Relaxed structures: Ca3PdGe3

One point defect at a time was put into Ca3PdGe3: Ge interstitial; C interstitial. The perfect cell has 28 atoms. Its lattice was held, and the atoms relaxed.

Ca3PdGe3 (Cmcm), relaxed in r2SCAN:
{"group": "Cmcm", "cell": {"a": 4.265, "b": 10.75, "c": 13.714}, "sites": [["Ca", "4c", 0, 0.0005, 0.75], ["Ca", "8f", 0, 0.285, 0.6018], ["Ge", "4c", 0, 0.2895, 0.25], ["Ge", "8f", 0, 0.4293, 0.0943], ["Pd", "4a", 0, 0, 0]]}

Ca3PdGe3 (Cmcm), relaxed in PBEsol:
{"group": "Cmcm", "cell": {"a": 4.233, "b": 10.692, "c": 13.562}, "sites": [["Ca", "4c", 0, 0.0012, 0.25], ["Ca", "8f", 0, 0.2835, 0.602], ["Ge", "4c", 0, 0.2899, 0.25], ["Ge", "8f", 0, 0.4311, 0.0938], ["Pd", "4a", 0, 0, 0]]}

A neutral Ge interstitial in Ca3PdGe3 (Cmcm), 28-atom cell, relaxed in PBEsol:
29
Lattice="-2.1165 5.3461 0 6.3496 5.3461 0 4.233 0 -13.5621" pbc="T T T"
Ca 4.429 2.853 -12.369
Ge 4.263 5.92 -12.351
Ge 8.436 6.064 -12.377
Pd 8.449 9.798 -12.408
Ca 6.1 8.273 -12.341
Ge 8.441 7.794 -10.501
Ca 6.388 5.349 -10.217
Ge 4.24 7.567 -10.229
Ca 2.056 5.503 -9.971
Ca 4.198 3.096 -8.294
Ca 6.381 8.428 -8.311
Ge 4.269 6.163 -8.115
Ge 8.413 6.16 -8.11
Pd 2.121 5.402 -6.886
Pd 6.345 5.369 -6.882
Ge 0.019 4.668 -5.671
Ge 4.224 4.645 -5.649
Ca 4.235 7.72 -5.56
Ca 2.131 2.362 -5.546
Ca 6.35 5.368 -3.679
Ge 0.003 3.102 -3.594
Ge 4.251 3.11 -3.57
Ca 2.141 5.392 -3.607
Ca 2.159 2.295 -1.654
Ge 0.093 4.543 -1.491
Ca 4.21 7.749 -1.51
Ge 4.173 4.517 -1.43
Ge 6.352 5.863 -0.781
Pd 2.125 5.324 -0.156

A neutral C interstitial in Ca3PdGe3 (Cmcm), 28-atom cell, relaxed in r2SCAN:
29
Lattice="-2.1323 5.3748 0 6.397 5.3748 0 4.2647 0 -13.714" pbc="T T T"
Pd 4.254 0.028 -13.681
Ge 4.248 6.13 -12.435
Ge 8.521 5.937 -12.307
Ca 4.32 3.059 -12.247
Ca 6.337 8.33 -12.231
Ca 2.128 5.336 -10.304
Ca 6.392 5.336 -10.266
Ge 8.525 7.605 -10.322
Ge 4.261 7.605 -10.247
Ca 4.205 2.955 -8.339
Ge 4.256 5.937 -8.263
Ca 6.453 8.434 -8.323
Ge 8.512 6.13 -8.135
Pd 2.126 5.381 -6.856
Pd 6.386 5.403 -6.889
Ca 4.288 7.662 -5.8
Ge 4.273 4.485 -5.739
Ge -0.026 4.645 -5.578
Ca 2.097 2.329 -5.456
Ge 4.468 3.129 -3.428
Ca 6.216 5.479 -3.428
Ca 2.46 5.557 -3.428
C 4.209 7.711 -3.428
Ge 6.106 8.516 -3.428
Ca 2.097 2.329 -1.399
Ge -0.026 4.645 -1.278
Ge 4.273 4.485 -1.117
Ca 4.288 7.662 -1.056
Pd 2.126 5.381 0.001

A neutral C interstitial in Ca3PdGe3 (Cmcm), 28-atom cell, relaxed in PBEsol:
29
Lattice="-2.1165 5.3461 0 6.3496 5.3461 0 4.233 0 -13.5621" pbc="T T T"
Pd 4.224 0.026 -13.526
Ge 4.22 6.087 -12.3
Ge 8.453 5.886 -12.169
Ca 4.293 3.036 -12.112
Ca 6.288 8.273 -12.098
Ca 2.112 5.292 -10.192
Ge 8.463 7.563 -10.211
Ca 6.345 5.292 -10.15
Ge 4.23 7.563 -10.131
Ca 4.172 2.927 -8.244
Ge 4.22 5.886 -8.172
Ca 6.41 8.382 -8.23
Ge 8.453 6.087 -8.042
Pd 2.108 5.348 -6.778
Pd 6.34 5.372 -6.816
Ge 4.244 4.478 -5.675
Ca 4.257 7.631 -5.745
Ge -0.027 4.639 -5.514
Ca 2.081 2.331 -5.386
Ge 4.426 3.116 -3.39
Ca 2.438 5.541 -3.39
Ca 6.167 5.463 -3.39
C 4.178 7.661 -3.39
Ge 6.065 8.469 -3.39
Ca 2.081 2.331 -1.394
Ge -0.027 4.639 -1.266
Ge 4.244 4.478 -1.104
Ca 4.257 7.631 -1.035
Pd 2.108 5.348 -0.002
